CrVP2 (P-3m1)

This crystal was derived from MnVAs2 (P-3m1; itself made from CrAs by substitution) by replacing Mn by Cr, then replacing As by P.

Structure relaxed by PBEsol in the program GPAW. Relaxed separately: the machine-learned potential PET-OMat-S.

Computing times, on virtual CPUs of a shared server
Method | k-points | One run
PBEsol (GPAW) | 12×12×6 | 74 s on 2 CPUs
PET-OMat-S | n/a | under 1 s on 1 CPU
One run is the wall time to compute the 4-atom cell from scratch, at fixed geometry with those k-points, plus any analysis of its bands, orbitals and charges, which differs between methods.

The density of states is a broadened average over interpolated bands, and can be 20% or more from the value at the Fermi level itself. The properties listed below are for a state with no moment on Cr. The formation energy's elemental references include orthorhombic P. The Fermi velocity is from interpolated bands, which at times puts it 10 to 20% too low.

The crystal is trigonal, P-3m1 (No. 164), with a = 3.051 Å, c = 6.157 Å. Its sites are V 1b (0, 0, 1/2); Cr 1a (0, 0, 0); P 2d (1/3, 2/3, 0.244).

At 0 K, PET-OMat-S finds no imaginary vibration in a supercell of 16 atoms.

Property | PBEsol | PET-OMat-S
Formation energy (eV/atom) | n/a | −0.677
Volume per atom (Å³) | 12.41 | 12.76
Bulk modulus (GPa) | n/a | 176
Density of states at E_F (states/eV per atom) | 0.48 | n/a
Mean Fermi velocity (10⁵ m/s) | 3.1 | n/a

It has no band gap in PBEsol, and the states at the Fermi level are mainly Cr d and V d.